Relaxed structures: Ba2CaAu3Sn4

One point defect at a time was put into Ba2CaAu3Sn4: Ca-on-Ba antisite; Ba interstitial; O interstitial. The perfect cell has 30 atoms. Its lattice was held, and the atoms relaxed.

Ba2CaAu3Sn4 (P-4m2), relaxed in r2SCAN:
{"group": "P-4m2", "cell": {"a": 4.797, "c": 12.256}, "sites": [["Au", "1b", 0.5, 0.5, 0], ["Au", "2g", 0, 0.5, 0.3768], ["Ba", "2g", 0, 0.5, 0.7372], ["Ca", "1a", 0, 0, 0], ["Sn", "1c", 0.5, 0.5, 0.5], ["Sn", "1d", 0, 0, 0.5], ["Sn", "2g", 0, 0.5, 0.1532]]}

Ba2CaAu3Sn4 (P-4m2), relaxed in PBEsol:
{"group": "P-4m2", "cell": {"a": 4.738, "c": 12.143}, "sites": [["Au", "1b", 0.5, 0.5, 0], ["Au", "2g", 0, 0.5, 0.3755], ["Ba", "2g", 0, 0.5, 0.7368], ["Ca", "1a", 0, 0, 0], ["Sn", "1c", 0.5, 0.5, 0.5], ["Sn", "1d", 0, 0, 0.5], ["Sn", "2g", 0, 0.5, 0.1525]]}

A neutral Ca-on-Ba antisite in Ba2CaAu3Sn4 (P-4m2), 30-atom cell, relaxed in r2SCAN:
30
Lattice="4.7967 4.7967 0 -4.7967 9.5934 0 0 0 12.2557" pbc="T T T"
Au 2.422 2.443 0.012
Ca -0.031 4.794 0.018
Au 2.374 7.15 0.012
Ca -4.765 9.596 0.018
Ca 0 9.593 0.046
Sn 2.398 4.797 1.891
Sn 2.432 9.354 1.944
Sn -2.432 9.832 1.944
Ba -0.086 7.157 3.229
Ba 0.086 12.029 3.229
Ca 0 2.398 3.252
Au 2.398 4.797 4.589
Au 2.421 9.536 4.654
Au -2.421 9.651 4.654
Sn 2.374 2.441 6.114
Sn 0.021 4.766 6.118
Sn 4.776 4.827 6.118
Sn -2.398 7.195 6.126
Sn 2.423 7.153 6.114
Sn 0 9.593 6.115
Au 0.01 7.189 7.631
Au -0.01 11.998 7.631
Au 0 2.398 7.672
Ba -2.399 4.81 9.004
Ba -2.398 9.58 9.004
Ba 2.398 4.797 9.056
Sn 0 2.398 10.398
Sn 0.046 7.204 10.379
Sn -0.046 11.983 10.379
Au -2.398 7.195 11.971

A neutral Ca-on-Ba antisite in Ba2CaAu3Sn4 (P-4m2), 30-atom cell, relaxed in PBEsol:
30
Lattice="4.7378 4.7378 0 -4.7378 9.4756 0 0 0 12.1429" pbc="T T T"
Ca 0.019 4.735 0.012
Ca 4.719 4.741 0.012
Ca 0 9.476 0.026
Sn 2.369 4.738 1.887
Sn 2.407 9.356 1.869
Sn -2.407 9.596 1.869
Ca 0 2.369 3.185
Ba -0.036 7.088 3.192
Ba 0.036 11.863 3.192
Au -2.344 4.697 4.56
Au 2.369 4.738 4.559
Au -2.394 9.517 4.56
Sn -2.369 7.107 6.046
Sn 0 9.476 6.047
Sn -0.009 0.019 6.064
Sn 2.348 2.387 6.06
Sn 0.009 4.719 6.064
Sn 2.39 7.089 6.06
Au 0 2.369 7.609
Au -0.001 7.11 7.577
Au 0.001 11.841 7.577
Ba 2.369 4.738 8.947
Ba -2.366 9.474 8.932
Ba 2.366 9.478 8.932
Sn 0 2.369 10.307
Sn 0.005 7.108 10.295
Sn -0.005 11.843 10.295
Au 2.37 2.388 12.139
Au -2.369 7.107 12.133
Au 2.368 7.088 12.139

A neutral Ba interstitial in Ba2CaAu3Sn4 (P-4m2), 30-atom cell, relaxed in r2SCAN:
31
Lattice="4.7967 4.7967 0 -4.7967 9.5934 0 0 0 12.2557" pbc="T T T"
Ca 0.446 8.852 0.031
Ca -4.726 9.596 0.007
Ca -0.412 4.78 0.157
Ba -1.179 11.253 1.345
Sn 2.288 4.885 1.835
Sn -2.494 8.31 1.839
Sn -2.632 5.359 2.245
Ba -0.146 2.473 3.345
Ba 0.165 7.198 3.581
Ba 0.052 12.125 4.09
Au -2.354 9.643 4.446
Au 2.373 4.782 4.659
Au -2.397 4.85 4.914
Sn 0.038 0.113 6.216
Sn 2.294 2.327 6.173
Sn 0.019 4.755 6.192
Sn 2.441 7.172 6.183
Sn -0.1 9.549 6.229
Sn -2.349 7.282 6.315
Au 0.064 7.146 7.576
Au -0.025 2.418 7.676
Au -0.067 11.975 7.701
Ba 2.432 4.74 8.892
Ba 2.304 9.542 8.901
Ba -2.461 9.525 9.101
Sn -0.011 6.838 10.191
Sn -0.176 2.405 10.34
Sn -0.167 11.756 10.425
Au -2.44 7.113 11.544
Au 2.062 3.211 11.652
Au 2.358 6.684 11.906

A neutral Ba interstitial in Ba2CaAu3Sn4 (P-4m2), 30-atom cell, relaxed in PBEsol:
31
Lattice="4.7378 4.7378 0 -4.7378 9.4756 0 0 0 12.1429" pbc="T T T"
Ca 0.4 8.706 0.033
Ca -4.634 9.531 -0.001
Ca -0.432 4.645 0.214
Ba -1.139 11.157 1.293
Sn 2.267 4.839 1.828
Sn -2.484 8.267 1.862
Sn -2.637 5.322 2.196
Ba -0.11 2.42 3.356
Ba 0.152 7.109 3.548
Ba 0.022 11.952 4.04
Au -2.333 9.515 4.419
Au 2.353 4.726 4.603
Au -2.362 4.785 4.826
Sn 0.049 0.089 6.145
Sn 2.284 2.308 6.128
Sn 0.018 4.711 6.137
Sn 2.396 7.09 6.119
Sn -2.329 7.184 6.239
Sn -0.089 9.435 6.17
Au 0.046 7.073 7.549
Au -0.024 2.381 7.591
Au -0.053 11.837 7.633
Ba 2.43 4.697 8.766
Ba 2.245 9.42 8.821
Ba -2.424 9.391 9.015
Sn -0.018 6.637 10.129
Sn -0.164 2.433 10.22
Sn -0.168 11.623 10.324
Au 2.082 3.251 11.508
Au -2.418 6.984 11.51
Au 2.335 6.579 11.776

A neutral O interstitial in Ba2CaAu3Sn4 (P-4m2), 30-atom cell, relaxed in r2SCAN:
31
Lattice="4.7967 4.7967 0 -4.7967 9.5934 0 0 0 12.2557" pbc="T T T"
Ca 0.014 4.748 0.034
Ca -0.562 9.306 0.144
Ca -4.2 9.432 0.14
O -2.416 8.718 1.347
Sn 2.619 4.874 1.721
Sn 2.175 9.505 1.689
Sn -2.232 10.565 2.349
Ba 0.537 12.337 3.11
Ba -0.128 7.254 3.233
Ba -0.197 2.61 3.306
Au 2.374 4.848 4.464
Au -2.438 4.878 4.52
Au -2.402 9.744 4.939
Sn -0.004 4.813 6.113
Sn 2.376 7.218 6.104
Sn 2.399 2.603 6.204
Sn 4.694 4.844 6.179
Sn -2.415 7.201 6.191
Sn 0.063 9.645 6.162
Au 0.012 7.164 7.613
Au -0.026 2.435 7.723
Au -0.009 12.007 7.739
Ba -2.42 9.557 8.902
Ba 2.375 9.53 9.086
Ba 2.417 4.798 9.176
Sn 0.017 7.153 10.344
Sn 0.015 2.26 10.495
Sn -0.118 11.851 10.477
Au -2.429 6.631 11.763
Au 2.416 2.522 12.191
Au 2.29 7.197 12.247

A neutral O interstitial in Ba2CaAu3Sn4 (P-4m2), 30-atom cell, relaxed in PBEsol:
31
Lattice="4.7378 4.7378 0 -4.7378 9.4756 0 0 0 12.1429" pbc="T T T"
Ca 0.02 4.693 0.043
Ca -0.56 9.186 0.142
Ca -4.121 9.276 0.145
O -2.364 8.566 1.363
Sn 2.612 4.813 1.691
Sn 2.137 9.396 1.667
Sn -2.2 10.461 2.325
Ba 0.527 12.19 3.112
Ba -0.151 7.184 3.196
Ba -0.2 2.579 3.266
Au 2.341 4.781 4.407
Au -2.404 4.819 4.457
Au -2.374 9.624 4.877
Sn -0.009 4.757 6.048
Sn 2.349 7.132 6.038
Sn 4.635 4.802 6.125
Sn -2.38 7.115 6.136
Sn 0.065 9.528 6.106
Sn 2.351 2.566 6.156
Au 0.019 7.082 7.556
Au -0.039 2.418 7.683
Au -0.012 11.87 7.665
Ba -2.394 9.44 8.815
Ba 2.351 9.428 8.999
Ba 2.378 4.73 9.085
Sn 0.033 7.07 10.253
Sn -0.008 2.208 10.423
Sn -0.122 11.692 10.371
Au -2.399 6.559 11.662
Au 2.378 2.494 12.068
Au 2.277 7.112 12.118
